Relaxed structures: SnO2

A uniaxial stress strained SnO2 along [100]. Positive strain is tensile. The atoms and the rest of the lattice relaxed, so that the only stress is the imposed one.

SnO2 (P42/mnm), relaxed in optB88-vdW (CP2K):
{"group": "P4_2/mnm", "cell": {"a": 4.825, "c": 3.286}, "sites": [["O", "4f", 0.1931, 0.8069, 0.5], ["Sn", "2a", 0, 0, 0]]}

SnO2 (P42/mnm), -1.2% uniaxial strain along [100], relaxed in r2SCAN (our DFT code):
{"group": "Pnnm", "cell": {"a": 4.703, "b": 4.795, "c": 3.206}, "sites": [["O", "4g", 0.1971, 0.8088, 0.5], ["Sn", "2a", 0, 0, 0]]}

SnO2 (P42/mnm), -1.2% uniaxial strain along [100], relaxed in PBEsol (our DFT code):
{"group": "Pnnm", "cell": {"a": 4.712, "b": 4.806, "c": 3.216}, "sites": [["O", "4g", 0.1979, 0.8104, 0.5], ["Sn", "2a", 0, 0, 0]]}

SnO2 (P42/mnm), -1.2% uniaxial strain along [100], relaxed in optB88-vdW (CP2K):
{"group": "Pnnm", "cell": {"a": 4.767, "b": 4.859, "c": 3.291}, "sites": [["O", "4g", 0.1937, 0.8076, 0.5], ["Sn", "2a", 0, 0, 0]]}

SnO2 (P42/mnm), +1.2% uniaxial strain along [100], relaxed in r2SCAN (our DFT code):
{"group": "Pnnm", "cell": {"a": 4.725, "b": 4.817, "c": 3.195}, "sites": [["O", "4g", 0.1967, 0.8084, 0.5], ["Sn", "2a", 0, 0, 0]]}

SnO2 (P42/mnm), +1.2% uniaxial strain along [100], relaxed in PBEsol (our DFT code):
{"group": "Pnnm", "cell": {"a": 4.734, "b": 4.826, "c": 3.207}, "sites": [["O", "4g", 0.1966, 0.8091, 0.5], ["Sn", "2a", 0, 0, 0]]}

SnO2 (P42/mnm), +1.2% uniaxial strain along [100], relaxed in optB88-vdW (CP2K):
{"group": "Pnnm", "cell": {"a": 4.791, "b": 4.882, "c": 3.281}, "sites": [["O", "4g", 0.1936, 0.8078, 0.5], ["Sn", "2a", 0, 0, 0]]}

SnO2 (P42/mnm), +2.4% uniaxial strain along [100], relaxed in r2SCAN (our DFT code):
{"group": "Pnnm", "cell": {"a": 4.691, "b": 4.874, "c": 3.19}, "sites": [["O", "4g", 0.1992, 0.8107, 0.5], ["Sn", "2a", 0, 0, 0]]}

SnO2 (P42/mnm), +2.4% uniaxial strain along [100], relaxed in PBEsol (our DFT code):
{"group": "Pnnm", "cell": {"a": 4.699, "b": 4.884, "c": 3.201}, "sites": [["O", "4g", 0.1994, 0.8116, 0.5], ["Sn", "2a", 0, 0, 0]]}

SnO2 (P42/mnm), +2.4% uniaxial strain along [100], relaxed in optB88-vdW (CP2K):
{"group": "Pnnm", "cell": {"a": 4.758, "b": 4.94, "c": 3.276}, "sites": [["O", "4g", 0.1942, 0.8083, 0.5], ["Sn", "2a", 0, 0, 0]]}

SnO2 (P42/mnm), +2.4% uniaxial strain along [100], other dimensions held, relaxed in r2SCAN (our DFT code):
{"group": "Pnnm", "cell": {"a": 4.76, "b": 4.874, "c": 3.201}, "sites": [["O", "4g", 0.1962, 0.8089, 0.5], ["Sn", "2a", 0, 0, 0]]}

SnO2 (P42/mnm), +2.4% uniaxial strain along [100], other dimensions held, relaxed in PBEsol (our DFT code):
{"group": "Pnnm", "cell": {"a": 4.769, "b": 4.884, "c": 3.212}, "sites": [["O", "4g", 0.1961, 0.8094, 0.5], ["Sn", "2a", 0, 0, 0]]}

SnO2 (P42/mnm), +2.4% uniaxial strain along [100], other dimensions held, relaxed in optB88-vdW (CP2K):
{"group": "Pnnm", "cell": {"a": 4.825, "b": 4.94, "c": 3.286}, "sites": [["O", "4g", 0.1939, 0.8084, 0.5], ["Sn", "2a", 0, 0, 0]]}
